Trigonal Sr3HfZrRuO9 from first principles

This crystal was built from Sr3Ti2RuO9 (P-3m1; itself made from SrTiO3 by substitution) by replacing 50% of the Ti by Zr in an ordered pattern, then replacing Ti by Hf.

How was it computed?
We optimised the atoms and lattice with plane-wave PBEsol, keeping the symmetry. For comparison we relaxed it with the machine-learned potential MACE-MPA-0.

Computing times, on virtual CPUs of a shared Intel Xeon (Granite Rapids) server
Method | k-points | Work | Runs | Total CPU time
PBEsol | 6×6×4 | 3 cells of 15 atoms, relaxed | 24 | 20 min
r2SCAN+rVV10 | 6×6×4 | 2 cells of 15 atoms, fixed geometry | 10 | 16 min
HSE06 | 3×3×3 | 3 cells of 15 atoms, fixed geometry | 3 | 31 min
MACE-MPA-0 | n/a | 3 cells of 15 atoms, relaxed, some with phonons | 100 | 0.7 min
This crystal was computed as one of a series. A total includes any relaxation, mostly from another method's geometry, and further runs for band edges, spin states, other properties or references, whose cells and meshes can differ.

A machine-learned potential finds that this structure, once disturbed, distorts and gains at least 9 meV per atom. The density of states is a broadened average over interpolated bands, and can be 20% or more from the value at the Fermi level itself. The spins were started parallel, and another order may lie lower.

What does the calculation predict?
Property | Method and value
Formation energy (eV/atom) | PBEsol gives −2.869, MACE-MPA-0 gives −2.935
Spin moment per atom (μB) | PBEsol gives 0.13
Volume per atom (Å³) | PBEsol gives 13.20, MACE-MPA-0 gives 13.81
Density of states within 0.4 eV of E_F (states/eV per atom) | PBEsol gives 0.21

It has no band gap in PBEsol, and the states at the Fermi level are mainly Ru d and O p.

What is known of its stability?
At 0 K, MACE-MPA-0 finds it unstable, with imaginary vibration at the zone centre (down to 89i cm⁻¹).

Where are the atoms?
{"space_group": "P3m1 (No. 156)", "abc_angstrom": [5.715, 5.715, 7.002], "angles": [90, 90, 120], "sites": [["O", "3d", 0.1624, 0.3248, 0.8403], ["O", "3d", 0.5005, 0.0009, 0.4993], ["O", "3d", 0.3259, 0.1629, 0.161], ["Zr", "1b", 0.3333, 0.6667, 0.673], ["Hf", "1c", 0.6667, 0.3333, 0.3267], ["Sr", "1c", 0.6667, 0.3333, 0.8366], ["Sr", "1a", 0, 0, 0.498], ["Sr", "1b", 0.3333, 0.6667, 0.1638], ["Ru", "1a", 0, 0, 0.0003]]}